Relaxed structures: TaNbAl10

The amount of Sn in TaNbAl10 was varied, by putting it in place of one Al atom (site 4 of 5) in cells of 48 and 12 atoms. In each cell the atoms and the lattice relaxed.

Sn substituting for Al (site 4 of 5) in TaNbAl10 (P312), 2.5% Sn, relaxed in PBE (Quantum ESPRESSO):
{"group": "P312", "cell": {"a": 10.081, "c": 9.018}, "sites": [["Al", "1b", 0, 0, 0.5], ["Al", "1c", "1/3", "2/3", 0], ["Al", "1f", "2/3", "1/3", 0.5], ["Al", "3j", 0.342, 0.171, 0], ["Al", "3j", 0.5, 0, 0], ["Al", "3k", 0.001, 0.5005, 0.5], ["Al", "3k", 0.1686, 0.3372, 0.5], ["Al", "6l", 0.0019, 0.1786, 0.2556], ["Al", "6l", 0.1702, 0.5025, 0.249], ["Al", "6l", 0.3298, 0.0004, 0.7503], ["Al", "6l", 0.5028, 0.1697, 0.251], ["Nb", "1d", "1/3", "2/3", 0.5], ["Nb", "3k", 0.3349, 0.1674, 0.5], ["Sn", "1a", 0, 0, 0], ["Ta", "1e", "2/3", "1/3", 0], ["Ta", "3j", 0.1675, 0.3351, 0]]}

Sn substituting for Al (site 4 of 5) in TaNbAl10 (P312), 10% Sn, relaxed in PBE (Quantum ESPRESSO):
12
Lattice="-2.547 4.4115 0 -2.547 -4.4115 0 0 0 9.1226" pbc="T T T"
Ta -2.547 -1.471 0
Sn 0 0 0
Al -2.547 1.471 0
Al -3.434 -2.86 2.331
Al -0.9 -1.544 2.331
Al -3.307 -0.008 2.331
Al -2.547 -1.471 4.561
Al 0 0 4.561
Nb -2.547 1.471 4.561
Al -1.66 -2.86 6.792
Al -4.193 -1.544 6.792
Al -1.787 -0.008 6.792

Sn substituting for Al (site 4 of 5) in TaNbAl10 (P312), 10% Sn, relaxed in r2SCAN (GPAW):
12
Lattice="-2.5238 4.3714 0 -2.5238 -4.3714 0 0 0 9.0818" pbc="T T T"
Ta -2.524 -1.457 0
Sn 0 0 0
Al -2.524 1.457 0
Al -3.393 -2.845 2.32
Al -0.888 -1.516 2.32
Al -3.291 -0.011 2.32
Al -2.524 -1.457 4.541
Al 0 0 4.541
Nb -2.524 1.457 4.541
Al -1.655 -2.845 6.762
Al -4.16 -1.516 6.762
Al -1.756 -0.011 6.762
